Relaxed structures: Sc2AlN3

Films of Sc2AlN3 with (001) faces were cut to different thicknesses. Each has the bulk's composition, and bare surfaces. The in-plane lattice was held at the bulk's, and all atoms relaxed.

The (001) surface of Sc2AlN3 (Cmcm), 4.3 Å film, relaxed in LDA (Quantum ESPRESSO):
12
Lattice="6.7446 0.0003 0 -1.4126 4.13 0 0 0 15.1741" pbc="T T F"
Sc 0.955 0.327 6.457
N 0.181 2.368 6.465
Sc 2.347 3.11 6.503
N 3.134 1.072 6.552
N 4.316 3.78 6.634
Al 5.026 1.722 6.748
Al 0.306 2.408 8.426
N 1.016 0.35 8.541
N 2.198 3.059 8.622
Sc 2.985 1.021 8.671
N 5.151 1.762 8.71
Sc 4.377 3.804 8.718

The (001) surface of Sc2AlN3 (Cmcm), 6.5 Å film, relaxed in LDA (Quantum ESPRESSO):
18
Lattice="6.7446 0.0003 0 -1.4126 4.13 0 0 0 17.3483" pbc="T T F"
Sc 0.968 0.333 6.522
N 3.12 1.064 6.507
Sc 2.324 3.103 6.491
N 4.328 3.769 6.549
N 0.204 2.374 6.603
Al 5.04 1.742 6.717
N 1.007 0.345 8.674
Sc 3.011 1.03 8.674
N 5.103 1.745 8.674
Al 0.304 2.41 8.674
N 2.239 3.073 8.674
Sc 4.322 3.789 8.674
Al 5.04 1.742 10.632
N 0.204 2.374 10.745
Sc 0.968 0.333 10.826
N 3.12 1.064 10.842
N 4.328 3.769 10.799
Sc 2.324 3.103 10.858

The (001) surface of Sc2AlN3 (Cmcm), 8.7 Å film, relaxed in LDA (Quantum ESPRESSO):
24
Lattice="6.7446 0.0003 0 -1.4126 4.13 0 0 0 19.5224" pbc="T T F"
Sc 0.966 0.338 6.516
N 3.138 1.06 6.514
Sc 2.336 3.112 6.489
N 0.2 2.365 6.603
N 4.347 3.725 6.584
Al 5.032 1.787 6.747
N 1.013 0.355 8.642
N 2.241 3.076 8.647
Sc 3.031 1.036 8.668
N 5.113 1.75 8.741
Al 0.3 2.4 8.66
Sc 4.331 3.796 8.707
Sc 1.001 0.334 10.816
N 0.219 2.38 10.781
N 3.091 1.055 10.875
Al 5.032 1.73 10.862
Sc 2.301 3.094 10.855
N 4.319 3.775 10.88
Al 0.3 2.344 12.775
N 0.985 0.405 12.938
N 5.132 1.766 12.92
Sc 2.996 1.018 13.033
N 2.194 3.07 13.009
Sc 4.366 3.793 13.006
